Relaxed structures: KZnP

In KZnP, every K atom was replaced by Na, Rb or Cs. Each began in the structure of KZnP, and the atoms and the lattice relaxed within its symmetry.

KZnP (P-6m2), relaxed in r2SCAN (VASP):
{"group": "P-6m2", "cell": {"a": 4.051, "c": 5.119}, "sites": [["K", "1a", 0, 0, 0], ["P", "1f", "2/3", "1/3", 0.5], ["Zn", "1d", "1/3", "2/3", 0.5]]}

KZnP (P-6m2), relaxed in PBEsol (Quantum ESPRESSO):
{"group": "P-6m2", "cell": {"a": 4.026, "c": 5.042}, "sites": [["K", "1a", 0, 0, 0], ["P", "1f", "2/3", "1/3", 0.5], ["Zn", "1d", "1/3", "2/3", 0.5]]}

KZnP (P-6m2), relaxed in MS1 (VASP):
{"group": "P-6m2", "cell": {"a": 4.069, "c": 5.138}, "sites": [["K", "1a", 0, 0, 0], ["P", "1f", "2/3", "1/3", 0.5], ["Zn", "1d", "1/3", "2/3", 0.5]]}

NaZnP (P-6m2), relaxed in MS1 (VASP):
{"group": "P-6m2", "cell": {"a": 3.999, "c": 4.465}, "sites": [["Na", "1a", 0, 0, 0], ["P", "1f", "2/3", "1/3", 0.5], ["Zn", "1d", "1/3", "2/3", 0.5]]}

RbZnP (P-6m2), relaxed in PBEsol (Quantum ESPRESSO):
{"group": "P-6m2", "cell": {"a": 4.052, "c": 5.347}, "sites": [["P", "1f", "2/3", "1/3", 0.5], ["Rb", "1a", 0, 0, 0], ["Zn", "1d", "1/3", "2/3", 0.5]]}

RbZnP (P-6m2), relaxed in MS1 (VASP):
{"group": "P-6m2", "cell": {"a": 4.094, "c": 5.489}, "sites": [["P", "1f", "2/3", "1/3", 0.5], ["Rb", "1a", 0, 0, 0], ["Zn", "1d", "1/3", "2/3", 0.5]]}

CsZnP (P-6m2), relaxed in PBEsol (Quantum ESPRESSO):
{"group": "P-6m2", "cell": {"a": 4.065, "c": 5.688}, "sites": [["Cs", "1a", 0, 0, 0], ["P", "1f", "2/3", "1/3", 0.5], ["Zn", "1d", "1/3", "2/3", 0.5]]}

CsZnP (P-6m2), relaxed in MS1 (VASP):
{"group": "P-6m2", "cell": {"a": 4.117, "c": 5.855}, "sites": [["Cs", "1a", 0, 0, 0], ["P", "1f", "2/3", "1/3", 0.5], ["Zn", "1d", "1/3", "2/3", 0.5]]}

RbZnP (P-6m2), held on the lattice of KZnP, relaxed in r2SCAN (VASP):
{"group": "P-6m2", "cell": {"a": 4.05, "c": 5.118}, "sites": [["P", "1f", "2/3", "1/3", 0.5], ["Rb", "1a", 0, 0, 0], ["Zn", "1d", "1/3", "2/3", 0.5]]}

RbZnP (P-6m2), held on the lattice of KZnP, relaxed in PBEsol (Quantum ESPRESSO):
{"group": "P-6m2", "cell": {"a": 4.027, "c": 5.043}, "sites": [["P", "1f", "2/3", "1/3", 0.5], ["Rb", "1a", 0, 0, 0], ["Zn", "1d", "1/3", "2/3", 0.5]]}

RbZnP (P-6m2), held on the lattice of KZnP, relaxed in MS1 (VASP):
{"group": "P-6m2", "cell": {"a": 4.069, "c": 5.137}, "sites": [["P", "1f", "2/3", "1/3", 0.5], ["Rb", "1a", 0, 0, 0], ["Zn", "1d", "1/3", "2/3", 0.5]]}
